Trigonal Au7GeSi from first principles

This crystal was derived from Pt7GeSi (P3m1; itself made from Cu7Si2 by substitution) by replacing Pt by Au.

How was it computed?
We optimised the atoms and lattice with plane-wave PBE in VASP, keeping the symmetry. For comparison we relaxed it with the machine-learned potential MACE-MPA-0.

Computing times, on virtual CPUs of a shared server
Method | k-points | One run
PBE (VASP) | 8×8×4 | 2.1 min on 2 CPUs
MACE-MPA-0 | n/a | under 1 s on 1 CPU
One run is the wall time to compute the 9-atom cell from scratch, at fixed geometry with those k-points, plus any analysis of its bands, orbitals and charges, which differs between methods.

A machine-learned potential finds that this structure, once disturbed, distorts and gains at least 52 meV per atom. The density of states is a broadened average over interpolated bands, and can be 20% or more from the value at the Fermi level itself.

Where are the atoms?
{"space_group": "P3m1 (No. 156)", "abc_angstrom": [4.726, 4.726, 8.373], "angles": [90, 90, 120], "sites": [["Si", "1c", 0.6667, 0.3333, 0.1772], ["Ge", "1b", 0.3333, 0.6667, 0.8202], ["Au", "1b", 0.3333, 0.6667, 0.1602], ["Au", "1c", 0.6667, 0.3333, 0.8515], ["Au", "1b", 0.3333, 0.6667, 0.5021], ["Au", "1c", 0.6667, 0.3333, 0.4896], ["Au", "1a", 0, 0, 0.3318], ["Au", "1a", 0, 0, 0.6662], ["Au", "1a", 0, 0, 0.0011]]}

What is known of its stability?
At 0 K, MACE-MPA-0 finds a vibration that is very soft or unstable. In PBE it is unstable against its elements.

What does the calculation predict?
Formation energy (eV/atom): PBE gives 0.088, MACE-MPA-0 gives 0.093
Volume per atom (Å³): PBE gives 18.00, MACE-MPA-0 gives 18.03
Density of states at E_F (states/eV per atom): PBE gives 0.31

It has no band gap in PBE, and the states at the Fermi level are mainly Au d and Au s.